Monoclinic TlVBr6 from first principles

TlVBr6 was built from CsVCl6 (C2/m) by replacing Cl by Br, then replacing Cs by Tl.

Method
Structure relaxed by r2SCAN in our DFT code. Also run on that structure: the hybrid DD-r2SCANH (our DFT code). Relaxed separately: the hybrid HSE06 (our DFT code) and PBEsol (our DFT code).

Computing times, on virtual CPUs of a shared AMD EPYC server
Method | k-points | One run
r2SCAN (our DFT code) | 5×5×4 | 58 s on 1 CPU
r2SCAN (VASP) | 5×5×4 | not given
PBEsol (our DFT code) | 5×5×4 | 38 s on 1 CPU
r2SCAN+rVV10 (VASP) | 5×5×4 | not given
HSE06 (our DFT code) | 5×5×4 | 60 s on 4 CPUs
DD-r2SCANH (our DFT code) | 3×3×2 | 69 s on 1 CPU
PBEsol+DMFT (w2dynamics) | 6×6×6 | not given
One run is the wall time to compute the 8-atom cell from scratch, at fixed geometry with those k-points, plus any analysis of its bands, orbitals and charges, which differs between methods. One run of DD-r2SCANH (our DFT code) leaves out the run for its permittivity. DMFT's k-points and times are for primitive cells, which can have fewer atoms, and one run covers its bands and all the iterations of its loop.

Spin-orbit coupling is left out of the properties listed below, though the crystal holds Tl. The formation energy's elemental references include the Br2 molecule. DD-r2SCANH is a dielectric-dependent global hybrid on r2SCAN, whose share of exact exchange is 1/ε∞. By the cell's electronic permittivity in r2SCAN, 1/ε∞ is 11.7%. A review of the runs doubts the highest phonon at Γ, band gap and volume per atom from HSE06 (our DFT code), as this method may have relaxed the cell to another structure than the given one.

Structure
The crystal is monoclinic, C2/m (No. 12), with a = 10.309 Å, b = 7.468 Å, c = 8.225 Å, β = 121.9°. Its sites are Br 4i (0.2292, 0, 0.491), 8j (0.3928, 0.267, 0.252); V 2c (0, 0, 1/2); Tl 2a (0, 0, 0). V has 6 Br at 2.40 to 2.46 Å.

Properties
Method | Band gap (eV) | Formation energy (eV/atom) | Volume per atom (Å³) | Highest TO phonon at Γ (cm⁻¹)
r2SCAN | 0.53 | −0.925 | 33.60 | 236
HSE06 | 1.10 | −0.795 | 39.02 | 239
PBEsol | 0.18 | −0.820 | 31.68 | 230
DD-r2SCANH | 1.15 | n/a | n/a | n/a

In r2SCAN the gap is indirect; the valence edge is mainly Br p; the conduction edge is mainly V d. N12 in the program VASP has no result, as its relaxation didn't settle in 14 steps. The machine-learned potential PET-OMat-S has no result, as it relaxes the crystal to another structure. Dynamical mean-field theory (PBEsol+DMFT in w2dynamics; U = 5.8 eV and J = 0.64 eV on V d; a static U of 3 eV on Br p) describes the paramagnet at 600 K. Such results depend on U and J, and some true Mott insulators stay metals. The paramagnet is a semimetal, or has a gap too narrow to survive at this temperature. It has no large unscreened d moment.

Stability
At 0 K, r2SCAN finds a vibration that is very soft or unstable, though HSE06 finds no imaginary vibration at the zone centre.